Crystal record: Ta3IrSi4 (Pm)

This crystal was built from Ti3PtSi4 (Pm; itself made from TiSi by substitution) by replacing Ti by Ta, then replacing Pt by Ir.

Method
We optimised the atoms and lattice with plane-wave PBEsol, keeping the symmetry. For comparison we relaxed it with the machine-learned potential MACE-MPA-0 and r2SCAN.

Computing times, on virtual CPUs of a shared Intel Xeon (Granite Rapids) server
Method | k-points | One run
PBEsol | 8×10×6 | 3 min on 1 CPU
r2SCAN | 8×10×6 | 2.6 min on 2 CPUs
MACE-MPA-0 | n/a | under 1 s on 1 CPU
One run is the wall time to compute the 8-atom cell from scratch, at fixed geometry with those k-points, plus any analysis of its bands, orbitals and charges, which differs between methods.

The cell's proportions changed by 24% as it relaxed. The density of states is a broadened average over interpolated bands, and can be 20% or more from the value at the Fermi level itself.

Structure
The crystal is monoclinic (Pm). Its primitive cell in fractional coordinates:
a, b, c = 4.987, 4.31, 5.691 Å; α, β, γ = 90°, 102.77°, 90°
Si 0.9463 0.5 0.4767
Si 0.2378 0 0.5342
Si 0.2762 0 0.991
Si 0.5394 0.5 0.8894
Ta 0.4109 0.5 0.3314
Ta 0.7495 0 0.6746
Ta 0.8066 0 0.1843
Ir 0.0334 0.5 0.9184

Properties
Method | Formation energy (eV/atom) | Volume per atom (Å³) | Bulk modulus (GPa) | Density of states at E_F (states/eV per atom)
PBEsol | −0.403 | 14.91 | n/a | 0.37
MACE-MPA-0 | −0.369 | 15.09 | 182 | n/a
r2SCAN | −0.334 | 15.10 | n/a | 0.34

It has no band gap in PBEsol, and the states at the Fermi level are mainly Ta d.

Stability
At 0 K, MACE-MPA-0 finds it unstable, with imaginary vibration in a supercell of 64 atoms (down to 45i cm⁻¹).